Hexagonal Sc2Mn12GaGe11 from first principles

The starting structure is Materials Project mp-1219700.

VASP relaxed the atoms and the lattice in PBE, with PBE PAW potentials (Sc_sv, Mn_pv, Ga_d, Ge_d), a 520 eV cutoff, Gaussian smearing of 0.1 eV and 6×6×2 k-points along the computed cell's own vectors. The spins are collinear and spin–orbit coupling is left out, so no moment has an orbital part. An atom's moment is the part within a sphere round it, so the atoms' moments needn't add up to the cell's. In a test, such moments on V to Ni lay typically 0.2 to 0.4 μB from measured ordered moments. In a test, a search of spin orders like the one below ended with antiparallel spins for three in four known antiferromagnets, and with parallel ones for seven in eight ferromagnets.

Computing times, on virtual CPUs of a shared server
Method | k-points | Work | Runs | Total CPU time
PBE (VASP) | 6×6×2 | 1 cell of 26 atoms, relaxed | 4 | 9.4 h
A total includes any relaxation, mostly from another method's geometry, and further runs for band edges, spin states, other properties or references, whose cells and meshes can differ.

The PBE formation energy is against the pure elements, each relaxed by the same method, and has no fitted corrections. In a test on known compounds, such values lay typically 0.05 eV per atom from measured enthalpies, and over 0.18 in one case of ten. It doesn't show whether the crystal is stable against other compounds.

The crystal is hexagonal (P-6m2). Its 26-atom cell in POSCAR format:
Sc2Mn12GaGe11
1.0
5.1209 0 0
-2.5605 4.4348 0
0 0 16.249
Sc Mn Ga Ge
2 12 1 11
Direct
0.6667 0.3333 0.7501
0.6667 0.3333 0.2499
0.1671 0.3343 0.627
0.1666 0.3333 0.1249
0.6657 0.8329 0.627
0.6667 0.8334 0.1249
0.1671 0.8329 0.627
0.1666 0.8334 0.1249
0.1671 0.3343 0.373
0.1666 0.3333 0.8751
0.6657 0.8329 0.373
0.6667 0.8334 0.8751
0.1671 0.8329 0.373
0.1666 0.8334 0.8751
0 0 0.5
0 0 0.2493
0 0 0.7507
0.3333 0.6667 0.7509
0.3333 0.6667 0.2491
0.6667 0.3333 0.5809
0.6667 0.3333 0.0807
0.6667 0.3333 0.4191
0.6667 0.3333 0.9193
0 0 0
0.3333 0.6667 0.5
0.3333 0.6667 0

Spin moments in μB, in the same order of atoms:
PBE: −0.28 −0.28 2.08 2.08 2.08 2.08 2.08 2.08 2.08 2.08 2.08 2.08 2.08 2.08 −0.09 −0.10 −0.10 −0.10 −0.10 −0.10 −0.10 −0.10 −0.10 −0.10 −0.11 −0.10

Net spin moment of the 26-atom cell: PBE gives 23.04 μB
Formation energy: PBE gives −0.303 eV/atom
Volume: PBE gives 14.19 Å³ per atom

In PBE the state given has parallel spins, and no gap or one of under 0.1 eV. Its spins started with sizes of 4 μB on Mn. The crystal was first relaxed from a start with parallel spins, and two other patterns of signs were then tried at that geometry. The first state is the one given. The nearest other had antiparallel spins that cancel, and lay 32 meV per atom of Mn above it. An order that wasn't tried may lie lower. The relaxation kept the symmetry of the atoms and their starting spins. Any distortions of under 0.02 Å were then averaged out.